Relaxed structures: GeSi13

The amount of Sb in GeSi13 was varied, by putting it in place of one Si atom (site 7 of 13) in cells of 42 and 14 atoms. In each cell the atoms and the lattice relaxed.

Sb substituting for Si (site 7 of 13) in GeSi13 (R3m), 2.56% Sb, relaxed in PBE (VASP):
42
Lattice="-0.0067 -6.7459 0.0013 5.8455 -3.3671 -0.0013 1.9435 1.1221 22.2253" pbc="T T T"
Si 1.944 -5.62 0.749
Si 5.843 -5.615 0.748
Si 3.898 -2.244 0.742
Si 5.838 -7.866 1.512
Si 3.892 -4.491 1.513
Si 1.949 -1.125 1.513
Ge 5.837 -7.867 3.939
Ge 3.895 -4.487 3.937
Ge 1.955 -1.125 3.937
Si 3.891 -6.733 4.766
Si 1.938 -3.376 4.766
Si 5.853 -3.372 4.765
Si 3.893 -6.712 7.126
Si 1.919 -3.387 7.129
Si 5.872 -3.382 7.125
Si 3.896 -2.245 7.745
Si 1.942 -5.622 7.942
Si 5.84 -5.617 7.94
Si 1.945 -5.623 10.315
Si 5.84 -5.613 10.314
Sb 3.896 -2.245 10.349
Si 6.008 -7.768 11.218
Si 3.891 -4.689 11.223
Si 1.778 -1.028 11.223
Si 5.848 -7.86 13.573
Si 3.89 -4.511 13.574
Si 1.931 -1.118 13.574
Si 3.885 -6.755 14.332
Si 1.947 -3.371 14.331
Si 5.83 -3.367 14.331
Si 3.886 -6.753 16.7
Si 1.945 -3.372 16.701
Si 5.833 -3.367 16.698
Si 1.936 -5.625 17.462
Si 5.835 -5.62 17.461
Si 3.889 -2.25 17.476
Si 1.939 -5.624 19.83
Si 5.837 -5.619 19.829
Si 3.889 -2.249 19.841
Si 5.835 -7.868 20.6
Si 3.886 -4.5 20.606
Si 1.938 -1.127 20.606

Sb substituting for Si (site 7 of 13) in GeSi13 (R3m), 7.69% Sb, relaxed in PBE (VASP):
14
Lattice="1.9503 -3.378 0 -1.9503 -3.378 0 1.9503 -1.126 -22.9394" pbc="T T T"
Si 1.95 -3.378 -22.225
Si 1.95 -5.63 -21.457
Ge 1.95 -5.63 -19.026
Si 0 -4.504 -18.193
Si 0 -4.504 -15.835
Si 1.95 -3.378 -15.118
Sb 1.95 -3.378 -12.318
Si 0 -2.252 -11.048
Si 0 -2.252 -8.702
Si 0 -4.504 -7.941
Si 0 -4.504 -5.566
Si 1.95 -3.378 -4.798
Si 1.95 -3.378 -2.428
Si 0 -2.252 -1.656
